Ca2PtRhO6 (C2/m)

This crystal was built from CaIrO3 (Cmcm) by replacing Ir by Rh, then replacing 50% of the Rh by Pt in an ordered pattern.

Method
r2SCAN: meta-GGA DFT (VASP), gave the structure
PBEsol: plane-wave DFT (Quantum ESPRESSO), relaxed for itself
MACE-MPA-0: machine-learned potential, relaxed for itself
revTPSS: meta-GGA DFT (VASP), at the r2SCAN geometry

Computing times, on virtual CPUs of a shared Intel Xeon server
Method | k-points | One run
r2SCAN (VASP) | 11×11×5 | not given
r2SCAN (GPAW) | 11×11×5 | 35 min on 8 CPUs
PBEsol (Quantum ESPRESSO) | 11×11×5 | not given
revTPSS (VASP) | 11×11×5 | not given
MACE-MPA-0 | n/a | under 1 s on 1 CPU
One run is the wall time to compute the 10-atom cell from scratch, at fixed geometry with those k-points, plus any analysis of its bands, orbitals and charges, which differs between methods.

r2SCAN tends to overstate a metal's moments. r2SCAN often misses the gap of magnetic compounds like this one. The density of states is a broadened average over interpolated bands, and can be 20% or more from the value at the Fermi level itself. The spins were started parallel, and another order may lie lower.

Structure
data_Ca2PtRhO6
_symmetry_space_group_name_H-M 'C2/m'
_symmetry_Int_Tables_number 12
_cell_length_a 9.889
_cell_length_b 3.133
_cell_length_c 7.313
_cell_angle_alpha 90
_cell_angle_beta 90.41
_cell_angle_gamma 90
loop_
_atom_site_label
_atom_site_fract_x
_atom_site_fract_y
_atom_site_fract_z
O1 0.1299 0 0.0447
O2 0.1268 0 0.4486
O3 0.4222 0 0.2528
Ca1 0.2511 0 0.7432
Pt1 0 0.5 0
Rh1 0 0.5 0.5

Properties
Property | r2SCAN | PBEsol | MACE-MPA-0 | revTPSS
Formation energy (eV/atom) | −1.884 | −1.743 | −1.788 | n/a
Spin moment per atom (μB) | 0.10 | 0.10 | n/a | 0.10
Volume per atom (Å³) | 11.33 | 11.12 | 11.66 | n/a
Bulk modulus (GPa) | n/a | n/a | 143 | n/a
Density of states within 0.4 eV of E_F (states/eV per atom) | 0.18 | 0.36 | n/a | 0.25

It has no band gap in r2SCAN, and the states at the Fermi level are mainly Rh d and O p.

Stability
At 0 K, MACE-MPA-0 finds no imaginary vibration in a supercell of 80 atoms.